Relaxed structures: VSTe

In VSTe, every V atom was replaced by Ti, Nb or W. Each began in the structure of VSTe, and the atoms and the lattice relaxed within its symmetry.

VSTe (P3m1), spin-polarized, relaxed in r2SCAN+rVV10 (our DFT code):
{"group": "P3m1", "cell": {"a": 3.473, "c": 12.962}, "sites": [["S", "1a", 0, 0, 0.7581], ["S", "1b", "1/3", "2/3", 0.9919], ["Te", "1b", "1/3", "2/3", 0.5175], ["Te", "1c", "2/3", "1/3", 0.2324], ["V", "1a", 0, 0, 0.0845], ["V", "1c", "2/3", "1/3", 0.6656]]}

VSTe (P3m1), spin-polarized, relaxed in LDA (VASP) (doubtful):
{"group": "P3m1", "cell": {"a": 3.323, "c": 12.568}, "sites": [["S", "1a", 0, 0, 0.7642], ["S", "1b", "1/3", "2/3", 0.9855], ["Te", "1b", "1/3", "2/3", 0.5152], ["Te", "1c", "2/3", "1/3", 0.2347], ["V", "1a", 0, 0, 0.0864], ["V", "1c", "2/3", "1/3", 0.664]]}

TiSTe (P3m1), relaxed in r2SCAN+rVV10 (our DFT code):
{"group": "P3m1", "cell": {"a": 3.593, "c": 12.825}, "sites": [["S", "1a", 0, 0, 0.7555], ["S", "1b", "1/3", "2/3", 0.9944], ["Te", "1b", "1/3", "2/3", 0.5157], ["Te", "1c", "2/3", "1/3", 0.2343], ["Ti", "1a", 0, 0, 0.0886], ["Ti", "1c", "2/3", "1/3", 0.6615]]}

TiSTe (P3m1), relaxed in rVV10 (our DFT code):
{"group": "P3m1", "cell": {"a": 3.632, "c": 12.798}, "sites": [["S", "1a", 0, 0, 0.7575], ["S", "1b", "1/3", "2/3", 0.9925], ["Te", "1b", "1/3", "2/3", 0.514], ["Te", "1c", "2/3", "1/3", 0.236], ["Ti", "1a", 0, 0, 0.0868], ["Ti", "1c", "2/3", "1/3", 0.6632]]}

TiSTe (P3m1), relaxed in LDA (VASP):
{"group": "P3m1", "cell": {"a": 3.492, "c": 12.523}, "sites": [["S", "1a", 0, 0, 0.7604], ["S", "1b", "1/3", "2/3", 0.9895], ["Te", "1b", "1/3", "2/3", 0.5114], ["Te", "1c", "2/3", "1/3", 0.2386], ["Ti", "1a", 0, 0, 0.0882], ["Ti", "1c", "2/3", "1/3", 0.662]]}

NbSTe (P3m1), relaxed in r2SCAN+rVV10 (our DFT code):
{"group": "P3m1", "cell": {"a": 3.53, "c": 13.128}, "sites": [["Nb", "1a", 0, 0, 0.0935], ["Nb", "1c", "2/3", "1/3", 0.6566], ["S", "1a", 0, 0, 0.7628], ["S", "1b", "1/3", "2/3", 0.9871], ["Te", "1b", "1/3", "2/3", 0.5091], ["Te", "1c", "2/3", "1/3", 0.2409]]}

NbSTe (P3m1), relaxed in rVV10 (our DFT code):
{"group": "P3m1", "cell": {"a": 3.573, "c": 13.151}, "sites": [["Nb", "1a", 0, 0, 0.0924], ["Nb", "1c", "2/3", "1/3", 0.6578], ["S", "1a", 0, 0, 0.7647], ["S", "1b", "1/3", "2/3", 0.9852], ["Te", "1b", "1/3", "2/3", 0.5075], ["Te", "1c", "2/3", "1/3", 0.2424]]}

NbSTe (P3m1), relaxed in LDA (VASP):
{"group": "P3m1", "cell": {"a": 3.458, "c": 12.801}, "sites": [["Nb", "1a", 0, 0, 0.0937], ["Nb", "1c", "2/3", "1/3", 0.6565], ["S", "1a", 0, 0, 0.7674], ["S", "1b", "1/3", "2/3", 0.9824], ["Te", "1b", "1/3", "2/3", 0.5039], ["Te", "1c", "2/3", "1/3", 0.246]]}

WSTe (P3m1), unstable to distortion according to a learned potential, relaxed in r2SCAN+rVV10 (our DFT code):
{"group": "P3m1", "cell": {"a": 3.33, "c": 13.436}, "sites": [["S", "1a", 0, 0, 0.7659], ["S", "1b", "1/3", "2/3", 0.9842], ["Te", "1b", "1/3", "2/3", 0.5111], ["Te", "1c", "2/3", "1/3", 0.2387], ["W", "1a", 0, 0, 0.0917], ["W", "1c", "2/3", "1/3", 0.6584]]}

WSTe (P3m1), unstable to distortion according to a learned potential, relaxed in rVV10 (our DFT code):
{"group": "P3m1", "cell": {"a": 3.382, "c": 13.487}, "sites": [["S", "1a", 0, 0, 0.7678], ["S", "1b", "1/3", "2/3", 0.9823], ["Te", "1b", "1/3", "2/3", 0.5096], ["Te", "1c", "2/3", "1/3", 0.2402], ["W", "1a", 0, 0, 0.0908], ["W", "1c", "2/3", "1/3", 0.6593]]}

WSTe (P3m1), unstable to distortion according to a learned potential, relaxed in LDA (VASP):
{"group": "P3m1", "cell": {"a": 3.265, "c": 13.191}, "sites": [["S", "1a", 0, 0, 0.7707], ["S", "1b", "1/3", "2/3", 0.9795], ["Te", "1b", "1/3", "2/3", 0.5078], ["Te", "1c", "2/3", "1/3", 0.2419], ["W", "1a", 0, 0, 0.0908], ["W", "1c", "2/3", "1/3", 0.6593]]}

NbSTe (P3m1), held on the lattice of VSTe, relaxed in r2SCAN+rVV10 (our DFT code):
{"group": "P3m1", "cell": {"a": 3.474, "c": 12.965}, "sites": [["Nb", "1a", 0, 0, 0.0938], ["Nb", "1c", "2/3", "1/3", 0.6565], ["S", "1a", 0, 0, 0.7659], ["S", "1b", "1/3", "2/3", 0.984], ["Te", "1b", "1/3", "2/3", 0.5058], ["Te", "1c", "2/3", "1/3", 0.2442]]}

NbSTe (P3m1), held on the lattice of VSTe, relaxed in rVV10 (our DFT code):
{"group": "P3m1", "cell": {"a": 3.516, "c": 12.816}, "sites": [["Nb", "1a", 0, 0, 0.0928], ["Nb", "1c", "2/3", "1/3", 0.6575], ["S", "1a", 0, 0, 0.7687], ["S", "1b", "1/3", "2/3", 0.9811], ["Te", "1b", "1/3", "2/3", 0.5026], ["Te", "1c", "2/3", "1/3", 0.2473]]}

NbSTe (P3m1), held on the lattice of VSTe, relaxed in LDA (VASP):
{"group": "P3m1", "cell": {"a": 3.323, "c": 12.567}, "sites": [["Nb", "1a", 0, 0, 0.0941], ["Nb", "1c", "2/3", "1/3", 0.6565], ["S", "1a", 0, 0, 0.7748], ["S", "1b", "1/3", "2/3", 0.9747], ["Te", "1b", "1/3", "2/3", 0.4972], ["Te", "1c", "2/3", "1/3", 0.2528]]}
